Cubic Ba2SrMoO6 from first principles

This crystal was derived from Ba2MgMoO6 (Fm-3m) by replacing Mg by Sr.

HSE06: hybrid DFT (VASP), gave the structure
r2SCAN: meta-GGA DFT (VASP), relaxed for itself
PET-MAD-S 1.6+D3(BJ): machine-learned potential, relaxed for itself

Computing times, on virtual CPUs of a shared Intel Xeon server
Method | k-points | One run
HSE06 (VASP) | 3×3×3 | not given
r2SCAN (VASP) | 5×5×5 | not given
TASK (GPAW) | 5×5×5 | 4.7 min on 2 CPUs
TASK (GPAW, second run) | 5×5×5 | 4.6 min on 2 CPUs
DD-r2SCANH (VASP) | 3×3×3 | not given
PET-MAD-S 1.6+D3(BJ) | n/a | under 1 s on 1 CPU
One run is the wall time to compute the 10-atom cell from scratch, at fixed geometry with those k-points, plus any analysis of its bands, orbitals and charges, which differs between methods. One run of DD-r2SCANH (VASP) leaves out the run for its permittivity. Semilocal runs correct the energies, forces and stresses of HSE06 (VASP) for a coarse k-mesh, and a single run's time leaves them out.

A machine-learned potential finds that this structure, once disturbed, distorts and gains at least 20 meV per atom. The HSE06 k-mesh is coarse, which can put its gap about 0.05 eV off.

The crystal is cubic (Fm-3m). Its primitive cell in POSCAR format:
Ba2SrMoO6
1.0
0 4.2916 4.2916
4.2916 0 4.2916
4.2916 4.2916 0
O Sr Mo Ba
6 1 1 2
Direct
0.722 0.278 0.278
0.278 0.722 0.722
0.278 0.722 0.278
0.722 0.278 0.722
0.278 0.278 0.722
0.722 0.722 0.278
0 0 0
0.5 0.5 0.5
0.25 0.25 0.25
0.75 0.75 0.75

Sr has 6 O at 2.39 Å; Mo has 6 O at 1.91 Å.

Property | Method and value
Band gap (eV) | HSE06 gives 3.53, r2SCAN gives 2.51
Formation energy (eV/atom) | HSE06 gives −2.671, r2SCAN gives −2.890
Volume per atom (Å³) | HSE06 gives 15.81, r2SCAN gives 15.94, PET-MAD-S 1.6+D3(BJ) gives 15.73
Bulk modulus (GPa) | PET-MAD-S 1.6+D3(BJ) gives 41
Harmonic-mean electron mass (m_e) | r2SCAN gives 0.843
Shear modulus (GPa) | PET-MAD-S 1.6+D3(BJ) gives 361

In HSE06 the valence edge is mainly O p. In GPAW, PBEsol gives a shear modulus of 37 GPa (while in VASP it gives 30 GPa). PBEsol in the program VASP disagrees on the bulk modulus, giving 115 GPa.

At 0 K, PBEsol in the program VASP finds it unstable, with imaginary vibration at the zone centre (down to 152i cm⁻¹).